Relaxed structures: LaHTeSe

In LaHTeSe, a fraction x of the Se atoms was replaced by S. Every composition used one cell of 8 atoms with 2 of these sites, and the atoms and the lattice relaxed.

LaHTeSe (Pm), relaxed in PBEsol (our DFT code):
{"group": "Pm", "cell": {"a": 6.018, "b": 4.645, "c": 7.491, "beta": 92.02}, "sites": [["H", "1a", 0.9566, 0, 0.1461], ["H", "1b", 0.8598, 0.5, 0.0221], ["La", "1a", 0.8663, 0, 0.6739], ["La", "1b", 0.3455, 0.5, 0.2861], ["Se", "1a", 0.1556, 0, 0.0325], ["Se", "1a", 0.3492, 0, 0.5407], ["Te", "1b", 0.6176, 0.5, 0.9022], ["Te", "1b", 0.8495, 0.5, 0.3963]]}

LaHTeSe (Pm), relaxed in WC (Quantum ESPRESSO):
{"group": "Pm", "cell": {"a": 6.033, "b": 4.644, "c": 7.496, "beta": 92.0}, "sites": [["H", "1a", 0.9565, 0, 0.1452], ["H", "1b", 0.8544, 0.5, 0.0288], ["La", "1a", 0.8685, 0, 0.6739], ["La", "1b", 0.3467, 0.5, 0.2846], ["Se", "1a", 0.1557, 0, 0.0319], ["Se", "1a", 0.3507, 0, 0.5403], ["Te", "1b", 0.6167, 0.5, 0.9], ["Te", "1b", 0.8509, 0.5, 0.3952]]}

LaHTeSe (Pm), relaxed in r2SCAN (VASP):
{"group": "Pm", "cell": {"a": 6.09, "b": 4.753, "c": 7.65, "beta": 92.14}, "sites": [["H", "1a", 0.9567, 0, 0.1384], ["H", "1b", 0.861, 0.5, 0.0201], ["La", "1a", 0.864, 0, 0.6739], ["La", "1b", 0.3431, 0.5, 0.2882], ["Se", "1a", 0.1552, 0, 0.0338], ["Se", "1a", 0.3486, 0, 0.5367], ["Te", "1b", 0.6232, 0.5, 0.906], ["Te", "1b", 0.8482, 0.5, 0.4028]]}

LaHTeSe (Pm), relaxed in MS1 (VASP):
{"group": "Pm", "cell": {"a": 6.082, "b": 4.795, "c": 7.669, "beta": 92.24}, "sites": [["H", "1a", 0.9533, 0, 0.1376], ["H", "1b", 0.8652, 0.5, 0.0212], ["La", "1a", 0.8634, 0, 0.6726], ["La", "1b", 0.3429, 0.5, 0.2876], ["Se", "1a", 0.1528, 0, 0.0346], ["Se", "1a", 0.3478, 0, 0.5332], ["Te", "1b", 0.6267, 0.5, 0.9073], ["Te", "1b", 0.848, 0.5, 0.4059]]}

LaHTeSe (Pm), relaxed in HSE06 (our DFT code):
{"group": "Pm", "cell": {"a": 6.07, "b": 4.758, "c": 7.63, "beta": 92.07}, "sites": [["H", "1a", 0.9563, 0, 0.14], ["H", "1b", 0.8599, 0.5, 0.0224], ["La", "1a", 0.8646, 0, 0.6732], ["La", "1b", 0.3435, 0.5, 0.2868], ["Se", "1a", 0.1542, 0, 0.034], ["Se", "1a", 0.3489, 0, 0.5348], ["Te", "1b", 0.6242, 0.5, 0.9054], ["Te", "1b", 0.8483, 0.5, 0.4034]]}

LaHTeSe (Pm), relaxed in N12-SX (VASP):
{"group": "Pm", "cell": {"a": 6.097, "b": 4.756, "c": 7.639, "beta": 91.92}, "sites": [["H", "1a", 0.9571, 0, 0.1398], ["H", "1b", 0.8623, 0.5, 0.0182], ["La", "1a", 0.8667, 0, 0.6741], ["La", "1b", 0.3424, 0.5, 0.2888], ["Se", "1a", 0.1549, 0, 0.0346], ["Se", "1a", 0.3464, 0, 0.5355], ["Te", "1b", 0.6236, 0.5, 0.9054], ["Te", "1b", 0.8466, 0.5, 0.4036]]}

LaHTeSe (Pm), relaxed in rev-vdW-DF2 (CP2K):
{"group": "Pm", "cell": {"a": 6.119, "b": 4.704, "c": 7.633, "beta": 91.9}, "sites": [["H", "1a", 0.9565, 0, 0.1414], ["H", "1b", 0.8507, 0.5, 0.0274], ["La", "1a", 0.87, 0, 0.6745], ["La", "1b", 0.3467, 0.5, 0.2853], ["Se", "1a", 0.1548, 0, 0.0325], ["Se", "1a", 0.351, 0, 0.5393], ["Te", "1b", 0.6197, 0.5, 0.902], ["Te", "1b", 0.8505, 0.5, 0.3976]]}

La2H2Te2SeS (Pm), relaxed in WC (Quantum ESPRESSO):
{"group": "Pm", "cell": {"a": 6.098, "b": 4.536, "c": 7.421, "beta": 90.44}, "sites": [["H", "1a", 0.9574, 0, 0.1457], ["H", "1b", 0.8697, 0.5, 0.0049], ["La", "1a", 0.8851, 0, 0.6775], ["La", "1b", 0.3409, 0.5, 0.3016], ["S", "1a", 0.3279, 0, 0.5369], ["Se", "1a", 0.1609, 0, 0.0342], ["Te", "1b", 0.6165, 0.5, 0.9061], ["Te", "1b", 0.8417, 0.5, 0.393]]}

La2H2Te2SeS (Pm), relaxed in r2SCAN (VASP):
{"group": "Pm", "cell": {"a": 6.189, "b": 4.63, "c": 7.596, "beta": 90.04}, "sites": [["H", "1a", 0.9595, 0, 0.1376], ["H", "1b", 0.8624, 0.5, 0.0133], ["La", "1a", 0.893, 0, 0.6766], ["La", "1b", 0.3362, 0.5, 0.3], ["S", "1a", 0.3232, 0, 0.529], ["Se", "1a", 0.1614, 0, 0.0348], ["Te", "1b", 0.6263, 0.5, 0.9081], ["Te", "1b", 0.838, 0.5, 0.4006]]}

La2H2Te2SeS (Pm), relaxed in MS1 (VASP):
{"group": "Pm", "cell": {"a": 6.232, "b": 4.656, "c": 7.62, "beta": 90.52}, "sites": [["H", "1a", 0.8654, 0, 0.9836], ["H", "1b", 0.9585, 0.5, 0.8636], ["La", "1a", 0.3336, 0, 0.7009], ["La", "1b", 0.8973, 0.5, 0.3244], ["S", "1b", 0.3167, 0.5, 0.4769], ["Se", "1b", 0.1605, 0.5, 0.9656], ["Te", "1a", 0.6323, 0, 0.0889], ["Te", "1a", 0.8356, 0, 0.5961]]}

La2H2Te2SeS (Pm), relaxed in HSE06 (our DFT code):
{"group": "Pm", "cell": {"a": 6.203, "b": 4.626, "c": 7.586, "beta": 90.48}, "sites": [["H", "1a", 0.8593, 0, 0.98], ["H", "1b", 0.9605, 0.5, 0.8613], ["La", "1a", 0.3347, 0, 0.7024], ["La", "1b", 0.8973, 0.5, 0.3245], ["S", "1b", 0.3202, 0.5, 0.4754], ["Se", "1b", 0.1614, 0.5, 0.9659], ["Te", "1a", 0.6301, 0, 0.0917], ["Te", "1a", 0.8364, 0, 0.5989]]}

La2H2Te2SeS (Pm), relaxed in N12-SX (VASP):
{"group": "Pm", "cell": {"a": 6.246, "b": 4.62, "c": 7.591, "beta": 90.67}, "sites": [["H", "1a", 0.8616, 0, 0.9843], ["H", "1b", 0.9625, 0.5, 0.8612], ["La", "1a", 0.3328, 0, 0.7003], ["La", "1b", 0.8992, 0.5, 0.3233], ["S", "1b", 0.3167, 0.5, 0.4754], ["Se", "1b", 0.1626, 0.5, 0.9655], ["Te", "1a", 0.6297, 0, 0.0914], ["Te", "1a", 0.8349, 0, 0.5985]]}

La2H2Te2SeS (Pm), relaxed in rev-vdW-DF2 (CP2K):
{"group": "Pm", "cell": {"a": 6.182, "b": 4.597, "c": 7.561, "beta": 90.31}, "sites": [["H", "1a", 0.9578, 0, 0.1403], ["H", "1b", 0.853, 0.5, 0.02], ["La", "1a", 0.8925, 0, 0.6762], ["La", "1b", 0.3413, 0.5, 0.2987], ["S", "1a", 0.3315, 0, 0.5327], ["Se", "1a", 0.1606, 0, 0.0338], ["Te", "1b", 0.6207, 0.5, 0.9031], ["Te", "1b", 0.8427, 0.5, 0.3951]]}

LaHTeS (Pm), relaxed in WC (Quantum ESPRESSO):
{"group": "Pm", "cell": {"a": 6.073, "b": 4.504, "c": 7.351, "beta": 90.68}, "sites": [["H", "1a", 0.9747, 0, 0.1376], ["H", "1b", 0.7668, 0.5, 0.0831], ["La", "1a", 0.9257, 0, 0.6814], ["La", "1b", 0.3496, 0.5, 0.2744], ["S", "1a", 0.1617, 0, 0.0354], ["S", "1a", 0.3479, 0, 0.5171], ["Te", "1b", 0.6184, 0.5, 0.8788], ["Te", "1b", 0.8551, 0.5, 0.3923]]}

LaHTeS (Pm), relaxed in r2SCAN (VASP):
{"group": "Pm", "cell": {"a": 6.183, "b": 4.577, "c": 7.518, "beta": 90.89}, "sites": [["H", "1a", 0.9741, 0, 0.1294], ["H", "1b", 0.8104, 0.5, 0.0597], ["La", "1a", 0.9181, 0, 0.6807], ["La", "1b", 0.3353, 0.5, 0.2833], ["S", "1a", 0.1585, 0, 0.0361], ["S", "1a", 0.3332, 0, 0.519], ["Te", "1b", 0.6272, 0.5, 0.8929], ["Te", "1b", 0.8431, 0.5, 0.3988]]}

LaHTeS (Pm), relaxed in MS1 (VASP):
{"group": "Pm", "cell": {"a": 6.232, "b": 4.602, "c": 7.544, "beta": 90.43}, "sites": [["H", "1a", 0.9738, 0, 0.1286], ["H", "1b", 0.81, 0.5, 0.0644], ["La", "1a", 0.9237, 0, 0.6797], ["La", "1b", 0.332, 0.5, 0.282], ["S", "1a", 0.1569, 0, 0.036], ["S", "1a", 0.3278, 0, 0.5126], ["Te", "1b", 0.6348, 0.5, 0.8943], ["Te", "1b", 0.8408, 0.5, 0.4024]]}

LaHTeS (Pm), relaxed in HSE06 (our DFT code):
{"group": "Pm", "cell": {"a": 6.193, "b": 4.573, "c": 7.508, "beta": 90.64}, "sites": [["H", "1a", 0.974, 0, 0.1318], ["H", "1b", 0.8269, 0.5, 0.0492], ["La", "1a", 0.9153, 0, 0.6804], ["La", "1b", 0.3313, 0.5, 0.2853], ["S", "1a", 0.1576, 0, 0.0369], ["S", "1a", 0.3274, 0, 0.519], ["Te", "1b", 0.6289, 0.5, 0.8972], ["Te", "1b", 0.8386, 0.5, 0.4003]]}

LaHTeS (Pm), relaxed in rev-vdW-DF2 (CP2K):
{"group": "Pm", "cell": {"a": 6.166, "b": 4.541, "c": 7.479, "beta": 91.31}, "sites": [["H", "1a", 0.9715, 0, 0.1335], ["H", "1b", 0.8194, 0.5, 0.0492], ["La", "1a", 0.9116, 0, 0.6816], ["La", "1b", 0.3385, 0.5, 0.2854], ["S", "1a", 0.1566, 0, 0.0376], ["S", "1a", 0.3388, 0, 0.5268], ["Te", "1b", 0.6185, 0.5, 0.8919], ["Te", "1b", 0.8451, 0.5, 0.394]]}
